Relaxed structures: Ga2AlP3

One point defect at a time was put into Ga2AlP3: P-on-Al antisite; Al-on-Ga antisite (site 1 of 2). The perfect cell has 54 atoms. Its lattice was held, and the atoms relaxed.

A neutral P-on-Al antisite in Ga2AlP3 (P3m1), 54-atom cell, relaxed in PBE (VASP):
{"group": "R3m", "cell": {"a": 11.679, "c": 28.598}, "sites": [["Al", "3a", 0, 0, 0.4448], ["Al", "3a", 0, 0, 0.778], ["Al", "18c", 0.0015, 0.3338, 0.4444], ["Ga", "9b", 0.1106, 0.5553, 0.2223], ["Ga", "9b", 0.111, 0.2219, 0.889], ["Ga", "9b", 0.111, 0.5555, 0.8885], ["Ga", "9b", 0.2216, 0.4431, 0.6674], ["Ga", "9b", 0.2218, 0.1109, 0.3331], ["Ga", "9b", 0.2218, 0.1109, 0.6663], ["P", "3a", 0, 0, 0.0291], ["P", "3a", 0, 0, 0.1121], ["P", "3a", 0, 0, 0.3614], ["P", "3a", 0, 0, 0.6947], ["P", "9b", 0.1045, 0.5523, 0.8049], ["P", "9b", 0.1108, 0.5554, 0.1388], ["P", "9b", 0.111, 0.2221, 0.8053], ["P", "9b", 0.2216, 0.1108, 0.9172], ["P", "9b", 0.222, 0.111, 0.2497], ["P", "9b", 0.2222, 0.4444, 0.2498], ["P", "18c", 0.0003, 0.3341, 0.0279]]}

A neutral Al-on-Ga antisite (site 1 of 2) in Ga2AlP3 (P3m1), 54-atom cell, relaxed in PBE (VASP):
{"group": "R3m", "cell": {"a": 11.679, "c": 28.598}, "sites": [["Al", "3a", 0, 0, 0.9999], ["Al", "9b", 0.2222, 0.1111, 0.5557], ["Al", "9b", 0.2222, 0.4444, 0.5556], ["Al", "9b", 0.2222, 0.4444, 0.889], ["Ga", "3a", 0, 0, 0.3333], ["Ga", "3a", 0, 0, 0.6667], ["Ga", "9b", 0.111, 0.5555, 0.7777], ["Ga", "9b", 0.1111, 0.2222, 0.4444], ["Ga", "9b", 0.1111, 0.2222, 0.7778], ["Ga", "18c", 0, 0.3333, 0], ["P", "3a", 0, 0, 0.2497], ["P", "3a", 0, 0, 0.5831], ["P", "3a", 0, 0, 0.9166], ["P", "9b", 0.1109, 0.2218, 0.0277], ["P", "9b", 0.1111, 0.5555, 0.0278], ["P", "9b", 0.1111, 0.2222, 0.6945], ["P", "9b", 0.2222, 0.4444, 0.4724], ["P", "9b", 0.2222, 0.1111, 0.4724], ["P", "9b", 0.2222, 0.4444, 0.8057], ["P", "18c", 0, 0.3333, 0.9164]]}
